LaZnSi (Imma)

LaZnSi was derived from LaZnAl (Ima2) by replacing Al by Si.

Our DFT code relaxed the cell in r2SCAN, with our DFT code's soft PAW datasets, plane waves to 500 eV, Gaussian smearing of 0.1 eV. A copy was also relaxed with PBEsol (our DFT code).

Computing times, on virtual CPUs of a shared AMD EPYC server
Method | k-points | One run
r2SCAN (our DFT code) | 9×9×9 | 88 s on 1 CPU
PBEsol (our DFT code) | 9×9×9 | 54 s on 1 CPU
r2SCAN+rVV10 (VASP) | 9×9×9 | not given
HSE06 (our DFT code) | 7×7×7 | 1.8 min on 4 CPUs
HISS (our DFT code) | 7×7×7 | 2.1 min on 4 CPUs
One run is the wall time to compute the 6-atom cell from scratch, at fixed geometry with those k-points, plus any analysis of its bands, orbitals and charges, which differs between methods.

The cell's proportions changed by 29% as it relaxed. The plasma energy is the unscreened one, from the bands' slopes on the Fermi surface, which was sampled on a fine grid of its own, and not on the k-mesh. It is not the plasmon's energy, which is shifted by transitions between bands. Among metals that have been measured, Drude fits to optical data mostly come within 10% of such values for simple and noble metals. They are up to about 40% lower for transition metals and their compounds, and lower still for strongly correlated ones. The mean over directions is a root mean square. The resistivity is only the part that phonons cause in a perfect, ordered crystal, by the Boltzmann equation with harmonic phonons and no thermal expansion. In tests, half of 74 compounds measured 1.1 to 2 times r2SCAN's value, or 1.2 to 2.1 times PBEsol's, in part from their defects. A quarter measured more, carbides often several times as much, and a few about a third less than was computed. The mean over directions is the inverse of the mean conductivity, and is near a polycrystal's value.

Orthorhombic, Imma (No. 74), with a = 4.120 Å, b = 8.912 Å, c = 7.338 Å
Si 4e (0, 1/4, 0.665)
Zn 4e (0, 1/4, 0.336)
La 4a (0, 0, 0)

Formation energy (eV/atom): r2SCAN gives −0.643, PBEsol gives −0.603
Volume per atom (Å³): r2SCAN gives 22.45, PBEsol gives 21.62
Resistivity from phonons at 300 K (mean over directions), in μΩ cm: r2SCAN gives 37.9, PBEsol gives 40.4
Drude plasma energy (mean over directions), in eV: r2SCAN gives 3.28, PBEsol gives 3.18

It has no band gap in r2SCAN. It has none in HSE06 or HISS either.

At 0 K, r2SCAN finds no imaginary vibration in a supercell of 162 atoms.